Crystal record: CsLiI2 (P4/nmm)

The starting structure is a calculated one from the Alexandria database (agm002159472).

Structure relaxed by HSE06 in our DFT code. Relaxed separately: r2SCAN (our DFT code), the machine-learned potential PET-MAD-S 1.6 and MS0 (VASP).

Computing times, on virtual CPUs of a shared AMD EPYC server
Method | k-points | One run
HSE06 (our DFT code) | 5×5×3 | 51 s on 4 CPUs
r2SCAN (our DFT code) | 5×5×3 | 51 s on 1 CPU
MS0 (VASP) | 5×5×3 | not given
r2SCAN+D4 (our DFT code) | 5×5×3 | 31 s on 1 CPU
DD-r2SCANH (our DFT code) | 3×3×2 | 1.8 min on 2 CPUs
PET-MAD-S 1.6 | n/a | under 1 s on 1 CPU
One run is the wall time to compute the 8-atom cell from scratch, at fixed geometry with those k-points, plus any analysis of its bands, orbitals and charges, which differs between methods. One run of DD-r2SCANH (our DFT code) leaves out the run for its permittivity.

Spin-orbit coupling is left out of the properties listed below, though the crystal holds I. The formation energy's elemental references include the I2 molecule. MS0 is the first meta-GGA “made simple”. MS0 typically makes a semiconductor's gap 0.6 eV too narrow.

The crystal is tetragonal (P4/nmm). Its primitive cell in POSCAR format:
CsLiI2
1.0
5.6213 0 0
0 5.6213 0
0 0 10.7363
Li I Cs
2 4 2
Direct
0.5 0 0.9139
0 0.5 0.0861
0 0 0
0.5 0.5 0
0.5 0 0.6611
0 0.5 0.3389
0.5 0 0.2983
0 0.5 0.7017

Property | HSE06 | r2SCAN | PET-MAD-S 1.6 | MS0
Band gap (eV) | 4.45 | 4.26 | n/a | 4.35
Formation energy (eV/atom) | −1.585 | −1.704 | −1.711 | −1.590
Volume per atom (Å³) | 42.41 | 42.08 | 41.54 | 42.35
Bulk modulus (GPa) | n/a | n/a | 11 | n/a
Harmonic-mean electron mass (m_e) | n/a | 0.455 | n/a | 0.775
Harmonic-mean hole mass (m_e) | n/a | 0.68 | n/a | 0.69
Shear modulus (GPa) | n/a | n/a | 6 | n/a

In HSE06 the gap is indirect. In VASP, PBEsol gives a harmonic-mean electron mass of 0.324 m_e (while in our DFT code it gives 0.435 m_e). The hybrid DD-r2SCANH in our DFT code disagrees on the band gap, giving 5.89 eV.

At 0 K, HSE06 finds no imaginary vibration at the zone centre, though local-orbital PBEsol in the program SIESTA finds almost no stiffness against one strain.